Trigonal ScLiH2F2 from first principles

This crystal was built from YAgH2F2 (R3m; itself made from CaHF by substitution) by replacing Ag by Li, then replacing Y by Sc.

VASP relaxed the cell in PBE+D3(BJ), with PBE PAW potentials (H, Li_sv, F, Sc_sv), a 520 eV cutoff, Gaussian smearing of 0.02 eV. That geometry also served for mBJ (VASP). A copy was also relaxed with the machine-learned potential SevenNet-l3i5+D3(BJ).

Computing times, on virtual CPUs of a shared server
Method | k-points | One run
PBE+D3(BJ) (VASP) | 9×9×9 | 1.8 min on 1 CPU
mBJ (VASP) | 9×9×9 | 3.1 min on 1 CPU
SevenNet-l3i5+D3(BJ) | n/a | under 1 s on 1 CPU
One run is the wall time to compute the 6-atom cell from scratch, at fixed geometry with those k-points, plus any analysis of its bands, orbitals and charges, which differs between methods.

A machine-learned potential finds that this structure, once disturbed, distorts and gains at least 33 meV per atom. In PBE+D3(BJ), the conduction edge lies off the points of symmetry and was only roughly located, which at times puts the electron mass 10% or more off.

Trigonal, R3m (No. 160, hexagonal axes), with a = 3.559 Å, c = 17.006 Å
H 3a (0, 0, 0.0097), 3a (0, 0, 0.4865)
F 3a (0, 0, 0.2431), 3a (0, 0, 0.7587)
Sc 3a (0, 0, 0.1246)
Li 3a (0, 0, 0.6274)

Li has 4 F at 2.23 and 4 H at 2.22 to 2.40 Å; Sc has 4 F at 2.01 to 2.13 and 4 H at 1.95 to 2.11 Å.

At 0 K, SevenNet-l3i5+D3(BJ) finds it unstable, with imaginary vibration at the zone centre (down to 202i cm⁻¹).

Property | Method and value
Band gap (eV) | PBE+D3(BJ) gives 2.95, mBJ gives 4.74
Formation energy (eV/atom) | PBE+D3(BJ) gives −1.904, SevenNet-l3i5+D3(BJ) gives −1.846
Volume per atom (Å³) | PBE+D3(BJ) gives 10.37, SevenNet-l3i5+D3(BJ) gives 10.39
Harmonic-mean electron mass (m_e) | PBE+D3(BJ) gives 3.681
Harmonic-mean hole mass (m_e) | PBE+D3(BJ) gives 1.89

In PBE+D3(BJ) the gap is indirect; the valence edge is mainly H s and F p; the conduction edge is mainly Sc d.